Tetragonal Sr2LaNi from first principles

This crystal was modelled from Ca2LaNi (P4mm) by replacing Ca by Sr.

r2SCAN: meta-GGA DFT, gave the structure
PBEsol: plane-wave DFT, relaxed for itself

Computing times, on virtual CPUs of a shared AMD EPYC server
Method | k-points | One run
r2SCAN | 10×10×4 | 48 s on 1 CPU
PBEsol | 10×10×4 | 41 s on 1 CPU
r2SCAN+rVV10 | 10×10×4 | 36 s on 1 CPU
HSE06 | 8×8×3 | 71 s on 2 CPUs
HISS | 8×8×3 | 80 s on 2 CPUs
PBEsol+DMFT (w2dynamics) | 10×10×4 | not given
One run is the wall time to compute the 4-atom cell from scratch, at fixed geometry with those k-points, plus any analysis of its bands, orbitals and charges, which differs between methods. DMFT's k-points and times are for primitive cells, which can have fewer atoms, and one run covers its bands and all the iterations of its loop.

The properties listed below are for a state with no moment on Ni. The plasma energy is the unscreened one, from the bands' slopes on the Fermi surface, which was sampled on a fine grid of its own, and not on the k-mesh. It is not the plasmon's energy, which is shifted by transitions between bands. Among metals that have been measured, Drude fits to optical data mostly come within 10% of such values for simple and noble metals. They are up to about 40% lower for transition metals and their compounds, and lower still for strongly correlated ones. The mean over directions is a root mean square. The resistivity is only the part that phonons cause in a perfect, ordered crystal, by the Boltzmann equation with harmonic phonons and no thermal expansion. In tests, half of 74 compounds measured 1.1 to 2 times r2SCAN's value, or 1.2 to 2.1 times PBEsol's, in part from their defects. A quarter measured more, carbides often several times as much, and a few about a third less than was computed. With a mean free path under about 3 nm a real metal's resistivity begins to saturate. That is left out, and may be why PBEsol puts titanium's and vanadium's about 25% high. Vanadium's is 60% high in r2SCAN, which makes its coupling too strong. The mean over directions is the inverse of the mean conductivity, and is near a polycrystal's value.

data_Sr2LaNi
_symmetry_space_group_name_H-M 'P4mm'
_symmetry_Int_Tables_number 99
_cell_length_a 3.716
_cell_length_b 3.716
_cell_length_c 10.282
_cell_angle_alpha 90
_cell_angle_beta 90
_cell_angle_gamma 90
loop_
_atom_site_label
_atom_site_fract_x
_atom_site_fract_y
_atom_site_fract_z
Sr1 0 0 0.989
Sr2 0.5 0.5 0.3347
Ni1 0.5 0.5 0.7917
La1 0 0 0.6608

Method | Formation energy (eV/atom) | Volume per atom (Å³) | Resistivity from phonons at 300 K (mean over directions), in μΩ cm | Drude plasma energy (mean over directions), in eV
r2SCAN | 0.018 | 35.50 | 83.0 | 2.78
PBEsol | 0.008 | 33.22 | 92.2 | 2.64

It has no band gap in r2SCAN. It has none in HSE06 or HISS either. Dynamical mean-field theory (PBEsol+DMFT in w2dynamics; U = 8.5 eV and J = 0.93 eV on Ni d; no 4f states) describes the paramagnet at 600 K. Such results depend on U and J. The paramagnet is a Fermi liquid. It has a mass enhancement of 1.1 and no large unscreened d moment.

At 0 K, r2SCAN finds no imaginary vibration in a supercell of 128 atoms.